Relaxed structures: TiO2

In TiO2, every Ti atom was replaced by Si, V, Zr or Hf. Each began in the structure of TiO2, and the atoms and the lattice relaxed within its symmetry.

SiO2 (Pbca), relaxed in PBEsol (VASP):
{"group": "Pbca", "cell": {"a": 4.695, "b": 8.305, "c": 5.001}, "sites": [["O", "8c", 0.0427, 0.7324, 0.888], ["O", "8c", 0.1801, 0.5103, 0.6511], ["Si", "8c", 0.1279, 0.128, 0.8888]]}

VO2 (Pbca), spin-polarized, relaxed in PBEsol (VASP):
{"group": "Pbca", "cell": {"a": 5.05, "b": 8.927, "c": 5.314}, "sites": [["O", "8c", 0.0389, 0.73, 0.8947], ["O", "8c", 0.1866, 0.5074, 0.6489], ["V", "8c", 0.1433, 0.1281, 0.8957]]}

ZrO2 (Pbca), relaxed in PBEsol (VASP):
{"group": "Pbca", "cell": {"a": 5.53, "b": 9.959, "c": 5.759}, "sites": [["O", "8c", 0.0241, 0.7319, 0.876], ["O", "8c", 0.1705, 0.5148, 0.6552], ["Zr", "8c", 0.1477, 0.1299, 0.9066]]}

HfO2 (Pbca), relaxed in PBEsol (VASP):
{"group": "Pbca", "cell": {"a": 5.49, "b": 9.804, "c": 5.716}, "sites": [["Hf", "8c", 0.145, 0.1297, 0.902], ["O", "8c", 0.0254, 0.7312, 0.88], ["O", "8c", 0.1724, 0.514, 0.6539]]}

VO2 (Pbca), held on the lattice of TiO2, spin-polarized, relaxed in PBEsol (VASP):
{"group": "Pbca", "cell": {"a": 5.127, "b": 9.173, "c": 5.443}, "sites": [["O", "8c", 0.038, 0.727, 0.8944], ["O", "8c", 0.1804, 0.5096, 0.6462], ["V", "8c", 0.146, 0.1271, 0.8981]]}
